TiNb2CN2 (I4/mmm)

TiNb2CN2 was modelled from ZrNb2CN2 (I4/mmm; itself made from NbN by substitution) by replacing Zr by Ti.

Structure relaxed by r2SCAN in a DFT program. Relaxed separately: PBEsol.

Computing times, on virtual CPUs of a shared Intel Xeon (Granite Rapids) server
Method | k-points | One run
r2SCAN | 11×11×11 | 51 s on 1 CPU
PBEsol | 11×11×11 | 28 s on 1 CPU
r2SCAN+D3(BJ)+SOC | 11×11×11 | 90 s on 4 CPUs
One run is the wall time to compute the 6-atom cell from scratch, at fixed geometry with those k-points, plus any analysis of its bands, orbitals and charges, which differs between methods.

The formation energy's elemental references include diamond-cubic C. The plasma energy is the unscreened one, from the bands' slopes on the Fermi surface, which was sampled on a fine grid of its own, and not on the k-mesh. It is not the plasmon's energy, which is shifted by transitions between bands. Among metals that have been measured, Drude fits to optical data mostly come within 10% of such values for simple and noble metals. They are up to about 40% lower for transition metals and their compounds, and lower still for strongly correlated ones. The mean over directions is a root mean square, and can be far from the value in any one direction: here the values in the basal plane and along c differ by a factor of up to 3.7. The product ρλ of resistivity and mean free path follows from the Fermi surface alone, which was sampled on a fine grid of its own, and not on the k-mesh. It assumes one mean free path λ for all electrons, and gives neither ρ nor λ by itself. The smaller it is, the less resistivity a thin film's or wire's surfaces add. As a guide to real films it is rough: among metals that have been measured, fits to resistivity against thickness match it for some, and are larger for most, at times tenfold. The mean over directions is a harmonic one, and can be far from the value in any one direction: here the values in the basal plane and along c differ by a factor of up to 9.8.

The crystal is tetragonal (I4/mmm). Its primitive cell in extended XYZ format, in Å:
6
Lattice="0 -3.0937 0 -3.0937 0 0 1.5468 -1.5468 -6.6627" pbc="T T T"
C 0 0 0
N 0 -3.094 -4.44
N -1.547 -1.547 -2.223
Ti -1.547 -1.547 0
Nb 0 -3.094 -2.061
Nb -1.547 -1.547 -4.602

Formation energy (eV/atom): r2SCAN gives −1.211, PBEsol gives −1.191
Volume per atom (Å³): r2SCAN gives 10.63, PBEsol gives 10.38
Drude plasma energy (mean over directions), in eV: r2SCAN gives 7.33, PBEsol gives 7.49
Resistivity times mean free path, ρλ (mean over directions), in 10⁻¹⁶ Ω m²: r2SCAN gives 7.68, PBEsol gives 7.22

It has no band gap in r2SCAN, and the states at the Fermi level are mainly Nb d and Ti d.

At 0 K, the machine-learned potential PET-MAD-S 1.6 finds it unstable, with imaginary vibration in a supercell of 24 atoms (down to 101i cm⁻¹).